Tetragonal SrCa3Hg2Ge2 from first principles

This crystal was derived from Sr2HgGe (Fm-3m) by replacing 75% of the Sr by Ca in an ordered pattern.

How was it computed?
Structure relaxed by r2SCAN in our DFT code. Relaxed separately: the hybrid HSE06 (our DFT code), PBEsol (our DFT code) and the machine-learned potential MACE-MPA-0.

Computing times, on virtual CPUs of a shared Intel Xeon server
Method | k-points | One run
r2SCAN (our DFT code) | 4×4×3 | 66 s on 1 CPU
r2SCAN (VASP) | 4×4×3 | not given
PBEsol (our DFT code) | 4×4×3 | 80 s on 1 CPU
MS-B86bl (VASP) | 4×4×3 | not given
SCAN (VASP) | 4×4×3 | not given
HSE06 (our DFT code) | 3×3×2 | 72 s on 1 CPU
MACE-MPA-0 | n/a | under 1 s on 1 CPU
One run is the wall time to compute the 8-atom cell from scratch, at fixed geometry with those k-points, plus any analysis of its bands, orbitals and charges, which differs between methods. Semilocal runs correct the energies, forces and stresses of HSE06 (our DFT code) for a coarse k-mesh, and a single run's time leaves them out.

Spin-orbit coupling is left out of the properties listed below, though the crystal holds Hg. The HSE06 k-mesh is coarse, which can put its gap about 0.1 eV off.

Where are the atoms?
The crystal is tetragonal (P-4m2). Its primitive cell in extended XYZ format, in Å:
8
Lattice="0 3.7647 -3.7647 0 3.7647 3.7647 7.4392 0 0" pbc="T T T"
Ge 3.627 0 0
Ge 0.093 3.765 0
Ca 1.86 1.882 1.882
Ca 5.579 1.882 -1.882
Ca 1.86 1.882 -1.882
Sr 5.579 1.882 1.882
Hg 0.102 0 0
Hg 3.617 3.765 0

What does the calculation predict?
Property | r2SCAN | HSE06 | PBEsol | MACE-MPA-0
Band gap (eV) | 0.10 | 0.15 | 0.00 | n/a
Formation energy (eV/atom) | −0.663 | −0.587 | −0.638 | −0.579
Volume per atom (Å³) | 26.36 | 26.86 | 25.55 | 26.86
Bulk modulus (GPa) | n/a | n/a | 44 | 37
Shear modulus (GPa) | n/a | n/a | 31 | 25
Debye temperature from elasticity (K) | n/a | n/a | 253 | 228

The r2SCAN gap is so narrow that the bands may be crossed or inverted.

What is known of its stability?
At 0 K, r2SCAN finds no imaginary vibration at the zone centre. Its r2SCAN energy of mixing from Sr2HgGe and Ca2HgGe in the Fm-3m structure is +7 meV/atom.